Sc2InSe (P63/mmc)

The starting structure is a calculated one from the Alexandria database (agm005791294).

We optimised the atoms and lattice with plane-wave r2SCAN in our DFT code, keeping the symmetry. We then ran the hybrid HSE06 (our DFT code) on the result. For comparison we relaxed it with PBEsol (our DFT code) and the machine-learned potential PET-OMAD-S.

Computing times, on virtual CPUs of a shared AMD EPYC server
Method | k-points | One run
r2SCAN (our DFT code) | 12×12×3 | 44 s on 1 CPU
r2SCAN (VASP) | 12×12×3 | not given
PBEsol (our DFT code) | 12×12×3 | 38 s on 1 CPU
r2SCAN+SOC (our DFT code) | 12×12×3 | 59 s on 2 CPUs
HSE06 (our DFT code) | 11×11×3 | 42 s on 8 CPUs
PET-OMAD-S | n/a | under 1 s on 1 CPU
One run is the wall time to compute the 8-atom cell from scratch, at fixed geometry with those k-points, plus any analysis of its bands, orbitals and charges, which differs between methods.

HSE06 tends to make a metal's bands too wide and its moments too large, so a GGA is often nearer to measurement. The density of states is a broadened average over interpolated bands, and can be 20% or more from the value at the Fermi level itself.

The crystal is hexagonal (P63/mmc). Its primitive cell in extended XYZ format, in Å:
8
Lattice="3.689 0 0 -1.8445 3.1948 0 0 0 15.287" pbc="T T T"
Sc 0 2.13 9.261
Sc 1.845 1.065 6.026
Sc 1.845 1.065 1.618
Sc 0 2.13 13.669
Se 0 0 0
Se 0 0 7.643
In 0 2.13 3.822
In 1.845 1.065 11.465

Property | Method and value
Formation energy (eV/atom) | r2SCAN gives −1.152, PBEsol gives −1.053, PET-OMAD-S gives −1.057
Volume per atom (Å³) | r2SCAN gives 22.52, PBEsol gives 21.77, PET-OMAD-S gives 21.75
Bulk modulus (GPa) | PBEsol gives 76, PET-OMAD-S gives 73
Density of states at E_F (states/eV per atom) | r2SCAN gives 0.58, HSE06 gives 0.47, PBEsol gives 0.59
Shear modulus (GPa) | PBEsol gives 41, PET-OMAD-S gives 39
Debye temperature from elasticity (K) | PBEsol gives 328, PET-OMAD-S gives 320
Highest phonon at Γ (cm⁻¹) | PBEsol gives 276, PET-OMAD-S gives 278

It has no band gap in r2SCAN, and the states at the Fermi level are mainly Sc d. It has none in HSE06 either.

At 0 K, PBEsol finds no imaginary vibration at the zone centre, though PET-OMAD-S finds a vibration that is very soft or unstable.